Relaxed structures: Si3GeO8

One point defect at a time was put into Si3GeO8: Ge-on-Si antisite (site 1 of 2); Si vacancy (site 2 of 2); Li interstitial. The perfect cell has 24 atoms. Its lattice was held, and the atoms relaxed.

A neutral Ge-on-Si antisite (site 1 of 2) in Si3GeO8 (C2), 24-atom cell, relaxed in PBE (VASP):
24
Lattice="5.0931 5.0931 0 5.0952 -5.0952 -0.0181 -5.0815 -0.0116 -7.0967" pbc="T T T"
Si -3.46 1.541 -7.085
Si 1.515 1.539 -7.102
O 1.259 3.046 -6.56
O 1.445 -2.05 -6.518
O 1.348 -4.603 -5.898
O 1.196 0.498 -5.898
Si 1 -1.016 -5.346
Si 0.995 4.092 -5.347
O -0.582 -1.221 -4.98
O 4.506 -1.027 -4.958
O 1.856 -1.224 -3.968
O 1.863 3.736 -4.006
Ge 3.545 -1.488 -3.567
Ge 3.545 3.493 -3.566
O 3.749 -3.216 -3.27
O 3.766 1.803 -3.135
O 3.943 -0.609 -2.099
O 3.93 4.389 -2.099
Ge 4.102 -4.08 -1.774
Si 4.117 0.988 -1.759
O 0.665 1.312 -1.288
O 5.662 1.26 -1.309
O 3.157 1.398 -0.51
O 8.171 1.447 -0.424

A neutral Si vacancy (site 2 of 2) in Si3GeO8 (C2), 24-atom cell, spin-polarized, relaxed in PBE (VASP):
{"group": "C2", "cell": {"a": 15.902, "b": 7.203, "c": 7.206, "beta": 116.66}, "sites": [["Ge", "4c", 0.248, 0.2121, 0.7426], ["O", "4c", 0.0048, 0.4475, 0.1705], ["O", "4c", 0.0485, 0.9128, 0.7052], ["O", "4c", 0.0684, 0.1773, 0.9995], ["O", "4c", 0.0831, 0.6541, 0.4909], ["O", "4c", 0.1455, 0.3009, 0.5347], ["O", "4c", 0.1599, 0.8672, 0.1178], ["O", "4c", 0.2006, 0.5366, 0.3409], ["O", "4c", 0.2106, 0.1062, 0.9115], ["Si", "2b", 0, 0.7819, 0.5], ["Si", "4c", 0.1099, 0.4808, 0.3781], ["Si", "4c", 0.1193, 0.0121, 0.9216]]}

A neutral Li interstitial in Si3GeO8 (C2), 24-atom cell, spin-polarized, relaxed in PBE (VASP):
25
Lattice="5.0931 5.0931 0 5.0952 -5.0952 -0.0181 -5.0815 -0.0116 -7.0967" pbc="T T T"
Si 1.616 1.495 -7.054
O 1.158 -2.004 -6.671
O 1.664 3.037 -6.539
O 1.376 -4.547 -5.894
O 1.234 0.504 -5.815
Si 0.929 -1.039 -5.382
Si 1.069 4.069 -5.429
O 4.58 -1.29 -5.252
O -0.661 -1.115 -4.987
O 1.806 -1.591 -4.11
O 1.853 3.896 -3.963
Li 1.637 -3.471 -3.562
Ge 3.657 -1.451 -3.562
Ge 3.54 3.528 -3.553
O 3.909 1.84 -3.143
O 3.517 -3.302 -3.014
O 3.991 4.42 -2.119
O 3.818 -0.528 -1.872
Si 4.069 -4.179 -1.742
Si 4.082 1.057 -1.677
O 0.517 1.222 -1.29
O 5.654 1.361 -1.23
O 3.05 1.651 -0.567
O 8.197 1.143 -0.453
Si 6.603 -3.492 -0.07
